Relaxed structures: AgAl

In AgAl, every Ag atom was replaced by Ru or Rh. Each began in the structure of AgAl, and the atoms and the lattice relaxed within its symmetry.

AgAl (P63/mmc), relaxed in LDA (GPAW):
{"group": "P6_3/mmc", "cell": {"a": 2.895, "c": 8.688}, "sites": [["Ag", "2c", "1/3", "2/3", 0.25], ["Al", "2a", 0, 0, 0]]}

AgAl (P63/mmc), relaxed in r2SCAN (VASP):
{"group": "P6_3/mmc", "cell": {"a": 2.924, "c": 8.891}, "sites": [["Ag", "2c", "1/3", "2/3", 0.25], ["Al", "2a", 0, 0, 0]]}

AgAl (P63/mmc), relaxed in rev-vdW-DF2 (CP2K):
{"group": "P6_3/mmc", "cell": {"a": 2.965, "c": 8.963}, "sites": [["Ag", "2c", "1/3", "2/3", 0.25], ["Al", "2a", 0, 0, 0]]}

RuAl (P63/mmc), relaxed in PBEsol (VASP):
{"group": "P6_3/mmc", "cell": {"a": 2.835, "c": 7.902}, "sites": [["Al", "2a", 0, 0, 0], ["Ru", "2c", "1/3", "2/3", 0.25]]}

RuAl (P63/mmc), relaxed in LDA (GPAW):
{"group": "P6_3/mmc", "cell": {"a": 2.814, "c": 7.854}, "sites": [["Al", "2a", 0, 0, 0], ["Ru", "2c", "1/3", "2/3", 0.25]]}

RuAl (P63/mmc), relaxed in r2SCAN (VASP):
{"group": "P6_3/mmc", "cell": {"a": 2.852, "c": 7.869}, "sites": [["Al", "2a", 0, 0, 0], ["Ru", "2c", "1/3", "2/3", 0.25]]}

RuAl (P63/mmc), relaxed in rev-vdW-DF2 (CP2K):
{"group": "P6_3/mmc", "cell": {"a": 2.862, "c": 7.927}, "sites": [["Al", "2a", 0, 0, 0], ["Ru", "2c", "1/3", "2/3", 0.25]]}

RhAl (P63/mmc), relaxed in LDA (GPAW):
{"group": "P6_3/mmc", "cell": {"a": 2.839, "c": 7.775}, "sites": [["Al", "2a", 0, 0, 0], ["Rh", "2c", "1/3", "2/3", 0.25]]}

RhAl (P63/mmc), relaxed in r2SCAN (VASP):
{"group": "P6_3/mmc", "cell": {"a": 2.861, "c": 7.832}, "sites": [["Al", "2a", 0, 0, 0], ["Rh", "2c", "1/3", "2/3", 0.25]]}

RhAl (P63/mmc), relaxed in rev-vdW-DF2 (CP2K):
{"group": "P6_3/mmc", "cell": {"a": 2.891, "c": 7.848}, "sites": [["Al", "2a", 0, 0, 0], ["Rh", "2c", "1/3", "2/3", 0.25]]}

RuAl (P63/mmc), held on the lattice of AgAl, relaxed in PBEsol (VASP):
{"group": "P6_3/mmc", "cell": {"a": 2.917, "c": 8.807}, "sites": [["Al", "2a", 0, 0, 0], ["Ru", "2c", "1/3", "2/3", 0.25]]}

RuAl (P63/mmc), held on the lattice of AgAl, relaxed in LDA (GPAW):
{"group": "P6_3/mmc", "cell": {"a": 2.895, "c": 8.688}, "sites": [["Al", "2a", 0, 0, 0], ["Ru", "2c", "1/3", "2/3", 0.25]]}

RuAl (P63/mmc), held on the lattice of AgAl, relaxed in r2SCAN (VASP):
{"group": "P6_3/mmc", "cell": {"a": 2.923, "c": 8.894}, "sites": [["Al", "2a", 0, 0, 0], ["Ru", "2c", "1/3", "2/3", 0.25]]}

RuAl (P63/mmc), held on the lattice of AgAl, relaxed in rev-vdW-DF2 (CP2K):
{"group": "P6_3/mmc", "cell": {"a": 2.965, "c": 8.963}, "sites": [["Al", "2a", 0, 0, 0], ["Ru", "2c", "1/3", "2/3", 0.25]]}
